Relaxed structures: NaLa2RuO6

In NaLa2RuO6, one La atom in 8 was replaced by Sr or Ba. All runs used one cell of 40 atoms, in which the atoms and the lattice relaxed.

Sr substituting for La in NaLa2RuO6 (P21/c), 1 in 8, spin-polarized, not the ground state, relaxed in r2SCAN:
40
Lattice="5.6025 5.9186 0.0018 -5.6052 5.9211 0.011 -5.542 0.0097 8.0262" pbc="T T T"
Na 0.003 0.01 0.007
Na 0.002 5.881 0.026
Ru -2.792 8.883 0.011
O -1.244 1.907 0.355
O -1.913 4.636 0.422
O -1.18 7.833 0.362
O 3.766 4.611 0.468
O -3.281 8.632 1.842
O -3.374 2.727 1.851
Sr -0.058 3.335 2.007
La -2.702 6.296 2.036
La 2.904 6.304 2.031
La -0.08 9.245 1.992
O -5.003 5.672 2.174
O 0.596 5.746 2.193
O -6.563 7.507 3.579
O -0.924 7.589 3.566
O -1.574 10.776 3.627
O -1.598 4.94 3.679
Na -2.747 2.974 4.004
Ru -5.586 5.912 4.022
Ru 0.034 5.934 4.02
Na -2.799 8.888 4.013
O -3.967 1.059 4.415
O -3.986 6.963 4.409
O -4.61 4.266 4.486
O -4.62 10.232 4.54
O -6.135 6.117 5.881
O -0.528 6.187 5.879
La -5.485 2.606 6.04
La -2.829 5.549 6.002
La -8.456 5.55 6.026
La -5.465 8.484 6.055
O -2.149 3.206 6.171
O -2.198 9.119 6.171
O -4.298 4.024 7.603
O -3.712 7.242 7.555
O -9.3 7.257 7.562
O -4.37 9.912 7.648
Ru -8.342 2.968 8.03

Sr substituting for La in NaLa2RuO6 (P21/c), 1 in 8, spin-polarized, not the ground state, relaxed in PBEsol:
40
Lattice="5.5545 5.9239 0.0112 -5.5581 5.9272 0.0047 -5.4837 0.0123 7.9568" pbc="T T T"
Na 0.004 0.011 0.008
Na 0.002 5.883 0.027
O -1.216 1.921 0.359
O -1.916 4.644 0.441
O -1.155 7.848 0.368
O 3.723 4.615 0.494
O -3.371 2.711 1.833
O -3.277 8.625 1.824
Sr -0.064 3.358 1.99
La -2.66 6.328 2.02
La 2.893 6.331 2.02
La -0.091 9.28 1.975
O -4.931 5.664 2.153
O 0.619 5.729 2.182
O -6.491 7.514 3.517
O -0.897 7.599 3.516
O -1.57 10.797 3.591
O -1.596 4.96 3.65
Na -2.717 2.979 3.968
Ru -5.534 5.918 3.985
Ru 0.039 5.943 3.995
Na -2.771 8.899 3.98
O -3.913 1.051 4.384
O -3.936 6.964 4.38
O -4.579 4.273 4.469
O -4.591 10.243 4.532
O -6.101 6.143 5.829
O -0.54 6.212 5.837
La -2.809 5.534 5.949
La -5.419 2.588 5.991
La -8.39 5.534 5.971
La -5.395 8.47 6.007
O -2.092 3.229 6.118
O -2.149 9.145 6.122
O -4.261 4.022 7.523
O -3.655 7.248 7.473
O -9.196 7.268 7.464
O -4.339 9.913 7.582
Ru -8.249 8.904 7.961
Ru -2.709 8.898 7.969

Sr substituting for La in NaLa2RuO6 (P21/c), 1 in 8, spin-polarized, not the ground state, relaxed in HSE06:
40
Lattice="5.5859 5.9188 -0.0054 -5.5947 5.9271 0.0076 -5.5312 0.0054 8.0462" pbc="T T T"
Ru -2.779 2.96 0.008
Na -5.591 5.931 0.01
Na -0.002 5.887 0.021
O -1.306 1.92 0.38
O -1.176 7.858 0.353
O -1.961 4.575 0.457
O 3.742 4.618 0.484
O -3.403 2.676 1.815
O -3.274 8.64 1.838
Sr -0.026 3.323 2.043
La -0.116 9.257 1.998
La -2.707 6.348 2.082
La 2.872 6.268 2.081
O -4.978 5.661 2.187
O 0.589 5.709 2.209
O -0.915 7.586 3.546
O -6.548 7.5 3.564
O -1.573 10.785 3.634
O -1.613 4.954 3.691
Na -2.741 2.973 3.98
Ru -5.572 5.919 4.023
Ru 0.016 5.927 4.03
Na -2.787 8.893 4.051
O -3.955 1.038 4.419
O -3.976 6.959 4.4
O -4.599 4.276 4.506
O -4.629 10.236 4.57
O -6.131 6.147 5.874
O -0.558 6.209 5.874
La -5.416 2.599 6.012
La -2.833 5.519 5.976
La -8.438 5.563 6.01
La -5.489 8.489 6.047
O -2.151 3.214 6.185
O -2.125 9.168 6.223
O -3.69 7.328 7.499
O -4.3 4.008 7.615
O -9.272 7.259 7.558
O -4.314 9.877 7.641
Ru -8.322 8.899 8.05

Ba substituting for La in NaLa2RuO6 (P21/c), 1 in 8, spin-polarized, not the ground state, relaxed in r2SCAN:
40
Lattice="5.6432 5.9154 -0.0016 -5.6328 5.9056 0.0288 -5.5908 0.0132 8.077" pbc="T T T"
Na 0.012 5.853 0.043
O -1.321 1.848 0.325
O -1.128 7.826 0.303
O -1.951 4.622 0.417
O 3.813 4.628 0.441
O -3.408 2.709 1.85
O -3.117 8.624 1.869
La 2.919 6.277 2.045
La -0.1 9.225 2
Ba 0 3.244 2.052
La -2.729 6.262 2.059
O -5.045 5.69 2.203
O 0.593 5.81 2.239
O -0.921 7.607 3.624
O -1.559 10.714 3.641
O -1.618 4.976 3.735
O -6.707 7.422 3.692
Na -2.786 2.98 4.021
Ru -5.636 5.872 4.07
Ru 0.028 5.964 4.074
Na -2.803 8.87 4.075
O -4.058 6.982 4.437
O -4.022 1.086 4.491
O -4.617 4.254 4.513
O -4.646 10.248 4.602
O -6.162 6.041 5.94
O -0.544 6.216 5.921
La -2.849 5.565 6.035
La -5.527 2.638 6.076
La -8.504 5.56 6.089
La -5.511 8.451 6.112
O -2.166 3.212 6.19
O -2.216 9.121 6.22
O -4.295 4.026 7.645
O -3.778 7.248 7.574
O -9.354 7.25 7.658
O -4.404 9.902 7.687
Na -5.583 0.019 8.07
Ru -8.344 8.884 8.078
Ru -2.789 8.874 8.072

Ba substituting for La in NaLa2RuO6 (P21/c), 1 in 8, spin-polarized, not the ground state, relaxed in PBEsol:
40
Lattice="5.5907 5.9232 0.0073 -5.5843 5.9172 0.0224 -5.53 0.0169 8.0045" pbc="T T T"
Na 0.009 5.86 0.04
O -1.285 1.865 0.334
O -1.106 7.849 0.31
O -1.953 4.639 0.433
O 3.763 4.634 0.461
O -3.404 2.698 1.833
O -3.116 8.626 1.85
Ba -0.009 3.285 2.034
La -2.682 6.298 2.039
La 2.904 6.313 2.029
La -0.112 9.264 1.982
O -4.967 5.678 2.184
O 0.613 5.801 2.222
O -6.626 7.439 3.616
O -0.897 7.622 3.569
O -1.559 10.747 3.6
O -1.618 4.998 3.702
Na -2.758 2.989 3.983
Ru -5.583 5.886 4.03
Ru 0.033 5.975 4.045
Na -2.775 8.885 4.041
O -4.006 6.984 4.408
O -3.964 1.078 4.46
O -4.591 4.268 4.503
O -4.617 10.262 4.588
O -6.135 6.086 5.881
O -0.557 6.238 5.88
La -5.461 2.612 6.029
La -8.441 5.541 6.036
La -2.828 5.554 5.982
O -2.114 3.237 6.134
La -5.44 8.448 6.061
O -2.167 9.149 6.17
O -3.718 7.253 7.493
O -4.261 4.023 7.566
O -9.247 7.268 7.56
O -4.375 9.912 7.616
Na -11.105 5.94 8.025
Ru -8.259 8.903 7.998
Ru -2.757 8.89 8.007

Ba substituting for La in NaLa2RuO6 (P21/c), 1 in 8, spin-polarized, not the ground state, relaxed in HSE06:
40
Lattice="5.6286 5.9271 -0.0092 -5.6161 5.9153 0.0198 -5.5742 0.0009 8.09" pbc="T T T"
Na 0.017 5.879 0.03
O -1.381 1.86 0.347
O -1.117 7.868 0.289
O -1.986 4.556 0.473
O 3.783 4.638 0.455
O -3.436 2.663 1.812
O -3.115 8.637 1.857
La -0.131 9.237 2.003
Ba 0.015 3.254 2.064
La -2.732 6.319 2.114
La 2.89 6.258 2.091
O -5.018 5.67 2.21
O 0.601 5.78 2.246
O -0.912 7.604 3.59
O -1.552 10.741 3.647
O -1.626 4.989 3.741
O -6.671 7.423 3.653
Na -2.776 2.981 3.996
Ru -5.617 5.883 4.063
Ru 0.02 5.959 4.075
Na -2.778 8.881 4.108
O -4.034 6.974 4.414
O -4.003 1.059 4.486
O -4.606 4.27 4.53
O -4.636 10.256 4.625
O -6.154 6.09 5.919
O -0.565 6.238 5.912
La -5.448 2.618 6.045
La -2.844 5.539 6.01
La -8.48 5.564 6.06
La -5.516 8.465 6.092
O -2.166 3.219 6.202
O -2.12 9.18 6.268
O -3.746 7.333 7.498
O -9.307 7.248 7.643
O -4.292 4.007 7.651
O -4.337 9.875 7.665
Ru -8.32 8.891 8.079
Ru -2.76 8.881 8.081
Na -5.555 11.836 8.089
